Hf4TaNbSe6Te6 (P1)

Hf4TaNbSe6Te6 was built from Hf2TaSe3Te3 (Cm; itself made from HfSe2 by substitution) by replacing 50% of the Ta by Nb in an ordered pattern.

Method
Our DFT code relaxed the cell in r2SCAN+D3(BJ), with our DFT code's soft PAW datasets, plane waves to 500 eV, Gaussian smearing of 0.1 eV. That geometry also served for the hybrid HSE06+D3(BJ) (our DFT code) and the hybrid HISS (our DFT code). A copy was also relaxed with rVV10 (our DFT code).

Computing times, on virtual CPUs of a shared AMD EPYC server
Method | k-points | One run
r2SCAN+D3(BJ) (our DFT code) | 5×5×4 | 3.9 min on 6 CPUs
r2SCAN+D3(BJ) (VASP) | 5×5×4 | not given
rVV10 (our DFT code) | 5×5×4 | 4.4 min on 2 CPUs
r2SCAN (our DFT code) | 5×5×4 | 96 s on 4 CPUs
HISS (our DFT code) | 5×5×4 | 4.2 min on 16 CPUs
HSE06+D3(BJ) (our DFT code) | 5×5×4 | 5.2 min on 16 CPUs
One run is the wall time to compute the 18-atom cell from scratch, at fixed geometry with those k-points, plus any analysis of its bands, orbitals and charges, which differs between methods.

HSE06+D3(BJ) tends to make a metal's bands too wide and its moments too large, so a GGA is often nearer to measurement. HISS tends to make a metal's bands too wide and its moments too large, so a GGA is often nearer to measurement. HISS is a doubly range-separated hybrid on PBE, with exact exchange only at middle range. The density of states is a broadened average over interpolated bands, and can be 20% or more from the value at the Fermi level itself.

Properties
Method | Formation energy (eV/atom) | Volume per atom (Å³) | Density of states within 0.4 eV of E_F (states/eV per atom)
r2SCAN+D3(BJ) | −1.035 | 27.01 | 0.39
HSE06+D3(BJ) | n/a | n/a | 0.32
rVV10 | −0.820 | 27.71 | 0.45
HISS | n/a | n/a | 0.30

It has no band gap in r2SCAN+D3(BJ). It has none in HISS or HSE06+D3(BJ) either.

Structure
Triclinic, P1 (No. 1), with a = 7.518 Å, b = 7.596 Å, c = 9.967 Å, α = 111.9°, β = 100.9°, γ = 104.3°
Se (0.143, 0.764, 0.808), (0.643, 0.764, 0.808), (0.685, 0.231, 0.517), (0.189, 0.230, 0.517), (0.807, 0.753, 0.475), (0.307, 0.756, 0.473)
Te (0.466, 0.729, 0.139), (0.968, 0.728, 0.139), (0.034, 0.272, 0.862), (0.534, 0.272, 0.863), (0.369, 0.268, 0.211), (0.870, 0.269, 0.211)
Hf (0.996, 0.993, 0.995), (0.498, 0.994, 0.994), (0.663, 0.990, 0.654), (0.160, 0.990, 0.655)
Nb (0.834, 0.996, 0.339)
Ta (0.335, 0.999, 0.342)